Computed properties of W2Ti2STe7 (Cm)

This crystal was modelled from W2Mo2STe7 (Cm; itself made from MoTe2 by substitution) by replacing Mo by Ti.

VASP relaxed the cell in rev-vdW-DF2, with PBE PAW potentials (S, Ti_sv, Te, W_sv), a 450 eV cutoff, Gaussian smearing of 0.1 eV. That geometry also served for r2SCAN (VASP).

Computing times, on virtual CPUs of a shared server
Method | k-points | One run
rev-vdW-DF2 (VASP) | 9×5×9 | 3.3 min on 16 CPUs
r2SCAN (VASP) | 9×5×9 | 6 min on 12 CPUs
One run is the wall time to compute the 12-atom cell from scratch, at fixed geometry with those k-points, plus any analysis of its bands, orbitals and charges, which differs between methods.

The density of states is a broadened average over interpolated bands, and can be 20% or more from the value at the Fermi level itself. The formation energy's elemental references include the S8 molecule.

Property | Method and value
Formation energy (eV/atom) | rev-vdW-DF2 gives −0.364
Volume per atom (Å³) | rev-vdW-DF2 gives 25.32
Density of states within 0.4 eV of E_F (states/eV per atom) | rev-vdW-DF2 gives 0.73, r2SCAN gives 0.62

It has no band gap in rev-vdW-DF2, and the states at the Fermi level are mainly Ti d, W d and Te p.

The crystal is monoclinic (Cm). Its primitive cell in POSCAR format:
W2Ti2STe7
1.0
0 3.5258 0
-1.2906 0 6.1049
14.1566 -1.7629 -0.2007
S Ti Te W
1 2 7 2
Direct
0.0707 0.4007 0.1413
0.3758 0.6904 0.7516
0.1205 0.7706 0.241
0.8075 0.4724 0.6151
0.1908 0.5248 0.3817
0.944 0.6073 0.8879
0.3113 0.9761 0.6226
0.5569 0.9013 0.1137
0.6856 0.0234 0.3713
0.4399 0.1069 0.8799
0.6217 0.308 0.2434
0.8752 0.218 0.7505